Relaxed structures: CuMoO4

In CuMoO4, one Cu atom in 4 was replaced by Mg, As or Pd. All runs used one cell of 24 atoms, in which the atoms and the lattice relaxed.

Mg substituting for Cu in CuMoO4 (P-1), 1 in 4, spin-polarized, not the ground state, relaxed in r2SCAN:
24
Lattice="-4.517 4.8903 0.04 4.9049 4.8529 -0.0963 3.8816 -0.0523 -5.8078" pbc="T T T"
O 7.607 5.079 -5.261
O 5.45 2.073 -5.164
O 2.841 5.069 -5.238
O 5.594 6.894 -5.209
Mo 1.965 3.598 -4.759
Mo 6.71 3.58 -4.845
Mg -0.325 5.975 -3.895
Cu 4.466 6.023 -3.872
O 3.328 7.612 -3.781
O 3.108 2.77 -3.738
O 5.498 4.364 -3.664
O 0.769 4.311 -3.577
O 3.505 5.33 -2.259
O 1.084 6.878 -2.199
O 0.954 2.07 -2.068
Cu 4.532 3.647 -2.084
O -1.215 5.313 -2.138
Cu -0.179 3.652 -1.97
Mo 2.273 6.124 -1.127
Mo -2.406 6.119 -1.005
O -1.367 2.798 -0.698
O -1.109 7.7 -0.716
O 1.465 4.639 -0.597
O -3.312 4.672 -0.507

Mg substituting for Cu in CuMoO4 (P-1), 1 in 4, spin-polarized, not the ground state, relaxed in PBEsol:
24
Lattice="-4.4854 4.875 0.0894 4.8675 4.834 -0.1027 3.8873 -0.0803 -5.8207" pbc="T T T"
O 7.56 5.055 -5.312
O 5.435 2.047 -5.182
O 2.854 5.053 -5.229
O 5.576 6.848 -5.202
Mo 6.652 3.547 -4.87
Mo 1.956 3.574 -4.754
Mg -0.315 5.935 -3.874
Cu 4.448 5.993 -3.862
O 3.333 7.574 -3.766
O 3.109 2.747 -3.733
O 5.475 4.342 -3.663
O 0.787 4.281 -3.545
O 3.494 5.291 -2.252
O 1.09 6.85 -2.16
O 0.953 2.047 -2.055
Cu 4.514 3.613 -2.09
O -1.191 5.266 -2.108
Cu -0.155 3.62 -1.946
Mo 2.289 6.086 -1.091
Mo -2.35 6.084 -0.956
O -1.343 2.788 -0.667
O -1.094 7.662 -0.672
O 1.444 4.597 -0.575
O -3.286 4.641 -0.444

As substituting for Cu in CuMoO4 (P-1), 1 in 4, spin-polarized, not the ground state, relaxed in r2SCAN:
24
Lattice="-4.4643 4.924 0.2382 4.9378 4.9711 -0.4482 4.1985 0.0511 -6.1274" pbc="T T T"
O 5.656 2.243 -5.776
O 7.98 5.17 -5.807
O 6.059 7.172 -5.695
O 3.164 5.317 -5.536
Mo 6.761 3.632 -5.367
Mo 2.26 3.784 -5.045
Cu 4.674 6.224 -4.42
O 5.734 4.595 -4.274
O 3.535 7.777 -4.129
As -0.237 5.858 -3.999
O 0.898 4.498 -3.856
O 3.3 3.271 -3.765
O 3.685 5.515 -2.384
O 1.071 2.044 -2.319
Cu 4.728 3.877 -2.259
O -1.039 5.308 -2.317
O 1.348 7.148 -2.282
Cu 0 3.624 -1.894
Mo 2.474 6.245 -1.276
Mo -2.174 6.187 -1.081
O 1.565 4.721 -0.828
O -1.038 7.647 -0.737
O -1.174 2.803 -0.462
O -3.166 4.697 -0.541

As substituting for Cu in CuMoO4 (P-1), 1 in 4, spin-polarized, not the ground state, relaxed in PBEsol:
24
Lattice="-4.4587 4.9337 0.2972 4.8237 4.8783 -0.4609 4.1914 -0.0238 -6.1286" pbc="T T T"
O 7.868 5.086 -5.842
O 5.589 2.069 -5.717
O 5.908 7.005 -5.687
O 3.118 5.228 -5.516
Mo 6.682 3.528 -5.376
Mo 2.173 3.692 -5.02
Cu 4.588 6.113 -4.374
O 5.651 4.465 -4.267
O 3.483 7.712 -4.07
As -0.191 5.914 -3.977
O 3.267 3.163 -3.755
O 0.889 4.47 -3.821
O 3.588 5.418 -2.428
O 1.029 2 -2.278
Cu 4.626 3.757 -2.314
O 1.248 7.029 -2.275
O -1.061 5.283 -2.223
Cu -0.028 3.603 -1.893
Mo 2.418 6.146 -1.282
Mo -2.176 6.132 -1.008
O 1.49 4.613 -0.815
O -1.098 7.618 -0.652
O -3.2 4.628 -0.473
O -1.185 2.786 -0.441

Pd substituting for Cu in CuMoO4 (P-1), 1 in 4, spin-polarized, not the ground state, relaxed in r2SCAN:
24
Lattice="-4.5936 4.8013 -0.0816 5.122 4.8769 0.1451 3.7762 -0.0616 -5.8233" pbc="T T T"
O 2.754 5.014 -5.318
O 7.577 4.982 -5.291
O 5.405 2.054 -5.091
O 5.736 6.864 -4.972
Mo 1.923 3.543 -4.834
Mo 6.738 3.547 -4.737
O 3.083 2.759 -3.768
Pd -0.311 5.994 -3.77
O 3.325 7.529 -3.819
Cu 4.548 6.025 -3.712
O 0.757 4.299 -3.565
O 5.559 4.348 -3.537
O -1.303 5.165 -2.241
O 3.589 5.318 -2.153
O 0.957 2.024 -2.034
Cu -0.205 3.561 -2.016
Cu 4.597 3.649 -1.958
O 1.306 7.038 -1.865
Mo -2.469 6.036 -1.068
Mo 2.414 6.089 -0.908
O -1.175 7.564 -0.77
O -1.339 2.742 -0.712
O -3.302 4.597 -0.495
O 1.492 4.656 -0.481

Pd substituting for Cu in CuMoO4 (P-1), 1 in 4, spin-polarized, not the ground state, relaxed in PBEsol:
24
Lattice="-4.5456 4.7915 -0.0324 5.0641 4.8643 0.1394 3.7687 -0.0909 -5.8413" pbc="T T T"
O 2.757 4.988 -5.337
O 7.548 4.972 -5.294
O 5.364 2.017 -5.111
O 5.686 6.83 -4.978
Mo 1.896 3.519 -4.844
Mo 6.666 3.535 -4.762
O 3.071 2.723 -3.792
O 3.302 7.487 -3.797
Pd -0.289 5.969 -3.738
Cu 4.511 6.001 -3.702
O 0.764 4.287 -3.552
O 5.51 4.329 -3.54
O -1.267 5.145 -2.214
O 3.565 5.283 -2.14
O 0.963 2.019 -2.024
Cu -0.193 3.532 -2.007
Cu 4.565 3.622 -1.957
O 1.273 6.982 -1.85
Mo -2.408 6.013 -1.009
Mo 2.416 6.062 -0.884
O -1.324 2.73 -0.697
O -1.153 7.549 -0.711
O -3.271 4.567 -0.449
O 1.495 4.618 -0.426
